Relaxed structures: BeGeN2

The outermost plane of Be on both faces of a (110) film of BeGeN2 was replaced by Mg, Ca or Cd. The film has 20 atoms in its cell. They relaxed, at the in-plane lattice that an earlier step gave it.

A (110) film of BeGeN2, about 7 Å thick (on the ordered crystal's own axes), relaxed in PBEsol:
20
Lattice="5.1468 0 0 -1.7604 4.8364 0 0 0 19.0231" pbc="T T F"
N 4.252 0.7 6.532
N 0.726 2.959 6.564
Ge 0.924 4.684 6.745
Be -0.747 2.327 6.783
Ge 5.126 0.014 8.019
Be 1.667 2.434 7.959
N 3.334 2.993 7.96
N 1.697 0.697 8.073
N 0.844 3.09 9.445
Be 2.558 0.011 9.512
Ge 4.242 2.435 9.512
N 4.225 0.569 9.578
N 1.618 0.585 10.95
Ge 1.673 2.433 11.004
Be 5.123 0.019 11.064
N 3.408 3.098 11.063
Be -0.749 2.325 12.24
Ge 0.994 4.784 12.278
N 4.308 0.723 12.46
N 0.729 3.019 12.491

A (110) film of BeGeN2, about 7 Å thick (on the ordered crystal's own axes), relaxed in r2SCAN:
20
Lattice="5.1468 0 0 -1.7604 4.8364 0 0 0 19.0231" pbc="T T F"
N 4.246 0.701 6.541
N 0.725 2.97 6.565
Ge 0.922 4.689 6.736
Be -0.744 2.329 6.776
Ge 5.127 0.014 8.016
Be 1.672 2.431 7.954
N 3.341 2.998 7.965
N 1.695 0.69 8.062
Be 2.562 0.008 9.512
Ge 4.242 2.435 9.512
N 0.84 3.084 9.454
N 4.229 0.574 9.569
N 1.624 0.589 10.961
Ge 1.674 2.432 11.007
Be 5.128 0.015 11.069
N 3.405 3.09 11.058
Be -0.75 2.321 12.247
Ge 0.989 4.784 12.287
N 4.297 0.721 12.458
N 0.727 3.025 12.482

A (110) film of BeGeN2, about 7 Å thick (on the ordered crystal's own axes), with Mg for the outermost Be, relaxed in PBEsol:
20
Lattice="5.1468 0 0 -1.7604 4.8364 0 0 0 18.9599" pbc="T T F"
Mg 4.099 2.451 6.267
N 4.314 0.488 6.377
N 0.879 2.874 6.405
Ge 0.961 4.585 6.706
Be 1.654 2.412 7.942
Ge 5.117 0.05 7.997
N 1.732 0.654 8.02
N 3.253 3.044 8.008
N 0.801 3.077 9.409
Be 2.573 0 9.48
Ge 4.196 2.468 9.48
N 4.222 0.613 9.551
N 1.671 0.567 10.94
Be -0.008 0.039 11.018
Ge 1.636 2.429 10.963
N 3.331 3.156 10.952
Ge 1.1 4.783 12.253
N 4.44 0.609 12.555
N 0.949 3.034 12.582
Mg 4.178 2.565 12.693

A (110) film of BeGeN2, about 7 Å thick (on the ordered crystal's own axes), with Mg for the outermost Be, relaxed in r2SCAN:
20
Lattice="5.1468 0 0 -1.7604 4.8364 0 0 0 18.9599" pbc="T T F"
Mg 4.113 2.452 6.269
N 4.305 0.497 6.393
N 0.88 2.893 6.406
Ge 0.958 4.597 6.699
Be 1.662 2.413 7.938
Ge 5.117 0.045 7.996
N 1.726 0.649 8.012
N 3.264 3.045 8.01
N 0.8 3.074 9.418
N 4.225 0.615 9.542
Ge 4.2 2.465 9.48
Be 0.814 4.835 9.48
N 1.673 0.574 10.948
Be -0.006 0.031 11.021
Ge 1.641 2.43 10.964
N 3.334 3.146 10.95
Ge 1.088 4.782 12.261
N 4.423 0.602 12.554
N 0.938 3.039 12.566
Mg 4.182 2.551 12.691

A (110) film of BeGeN2, about 7 Å thick (on the ordered crystal's own axes), with Ca for the outermost Be, relaxed in PBEsol:
20
Lattice="5.1468 0 0 -1.7604 4.8364 0 0 0 18.9599" pbc="T T F"
Ca 3.799 2.595 5.875
N 4.341 0.433 6.355
N 0.872 2.813 6.381
Ge 0.987 4.523 6.728
Ge -0.009 0.035 7.996
N 1.762 0.626 8.02
Be 1.681 2.383 7.961
N 3.273 3.028 8.019
N 0.821 3.057 9.409
Ge 4.213 2.455 9.48
Be 0.843 4.815 9.48
N 4.248 0.601 9.551
N 1.708 0.549 10.94
N 3.354 3.144 10.94
Be 0.029 0.024 10.999
Ge 1.657 2.415 10.964
Ge 1.167 4.78 12.232
N 4.495 0.637 12.579
N 1.011 3.027 12.605
Ca 3.94 2.797 13.085

A (110) film of BeGeN2, about 7 Å thick (on the ordered crystal's own axes), with Ca for the outermost Be, relaxed in r2SCAN:
20
Lattice="5.1468 0 0 -1.7604 4.8364 0 0 0 18.9599" pbc="T T F"
Ca 3.791 2.609 5.859
N 4.341 0.438 6.366
N 0.886 2.832 6.366
Ge 0.988 4.534 6.716
Ge -0.007 0.032 7.996
N 1.76 0.619 8.011
Be 1.689 2.382 7.961
N 3.278 3.031 8.026
N 0.819 3.051 9.416
N 4.253 0.605 9.544
Ge 4.215 2.454 9.48
Be 0.848 4.812 9.48
N 1.714 0.553 10.949
N 3.352 3.138 10.934
Be 0.032 0.016 10.999
Ge 1.661 2.413 10.964
Ge 1.157 4.775 12.244
N 4.482 0.617 12.594
N 1.006 3.026 12.594
Ca 3.925 2.8 13.101

A (110) film of BeGeN2, about 7 Å thick (on the ordered crystal's own axes), with Cd for the outermost Be, relaxed in PBEsol:
20
Lattice="5.1468 0 0 -1.7604 4.8364 0 0 0 18.9599" pbc="T T F"
Cd 3.963 2.545 6.042
N 4.354 0.429 6.331
N 0.953 2.847 6.366
Ge 0.981 4.568 6.683
Be 1.654 2.396 7.949
Ge -0.021 0.066 7.992
N 1.756 0.632 8.013
N 3.215 3.069 8.044
N 0.79 3.065 9.411
N 4.23 0.628 9.549
Ge 4.186 2.474 9.48
Be 0.829 4.825 9.48
N 1.699 0.552 10.947
N 3.296 3.184 10.916
Be 0.008 0.045 11.011
Ge 1.624 2.415 10.968
Ge 1.123 4.77 12.276
N 4.49 0.549 12.594
N 1.019 3.016 12.629
Cd 4.043 2.66 12.918

A (110) film of BeGeN2, about 7 Å thick (on the ordered crystal's own axes), with Cd for the outermost Be, relaxed in r2SCAN:
20
Lattice="5.1468 0 0 -1.7604 4.8364 0 0 0 18.9599" pbc="T T F"
Cd 3.95 2.558 6.01
N 4.348 0.434 6.348
N 0.951 2.861 6.362
Ge 0.981 4.574 6.679
Be 1.665 2.394 7.948
Ge -0.019 0.059 7.993
N 1.752 0.626 8.005
N 3.228 3.067 8.046
N 0.791 3.059 9.419
N 4.236 0.629 9.541
Ge 4.192 2.471 9.48
Be 0.833 4.822 9.48
N 3.302 3.172 10.914
Be 0.013 0.035 11.012
N 1.704 0.558 10.955
Ge 1.631 2.415 10.967
Ge 1.117 4.768 12.281
N 4.476 0.546 12.598
N 1.012 3.02 12.612
Cd 4.027 2.668 12.95
